Relaxed structures: CrAu2

In CrAu2, every Au atom was replaced by Cu or Ag. Each began in the structure of CrAu2, and the atoms and the lattice relaxed within its symmetry.

CrAu2 (I4/mmm), spin-polarized, relaxed in HSE06:
{"group": "I4/mmm", "cell": {"a": 3.473, "c": 8.587}, "sites": [["Au", "4e", 0, 0, 0.3359], ["Cr", "2a", 0, 0, 0]]}

CrCu2 (I4/mmm), spin-polarized, unstable to distortion according to a learned potential, relaxed in HSE06:
{"group": "I4/mmm", "cell": {"a": 3.158, "c": 8.191}, "sites": [["Cr", "2a", 0, 0, 0], ["Cu", "4e", 0, 0, 0.3276]]}

CrAg2 (I4/mmm), spin-polarized, unstable to distortion according to a learned potential, relaxed in HSE06:
{"group": "I4/mmm", "cell": {"a": 3.476, "c": 8.835}, "sites": [["Ag", "4e", 0, 0, 0.3345], ["Cr", "2a", 0, 0, 0]]}

CrCu2 (I4/mmm), held on the lattice of CrAu2, spin-polarized, relaxed in PBEsol:
{"group": "I4/mmm", "cell": {"a": 3.395, "c": 8.437}, "sites": [["Cr", "2a", 0, 0, 0], ["Cu", "4e", 0, 0, 0.3312]]}

CrCu2 (I4/mmm), held on the lattice of CrAu2, spin-polarized, relaxed in HSE06:
{"group": "I4/mmm", "cell": {"a": 3.473, "c": 8.588}, "sites": [["Cr", "2a", 0, 0, 0], ["Cu", "4e", 0, 0, 0.3312]]}
